Relaxed structures: Ga2AsP

In Ga2AsP, every Ga atom was replaced by Al or In. Each began in the structure of Ga2AsP, and the atoms and the lattice relaxed within its symmetry.

Al2AsP (P-4m2), held on the lattice of Ga2AsP, relaxed in PBE (VASP):
{"group": "P-4m2", "cell": {"a": 3.977, "c": 5.624}, "sites": [["Al", "2g", 0, 0.5, 0.7409], ["As", "1b", 0.5, 0.5, 0], ["P", "1d", 0, 0, 0.5]]}
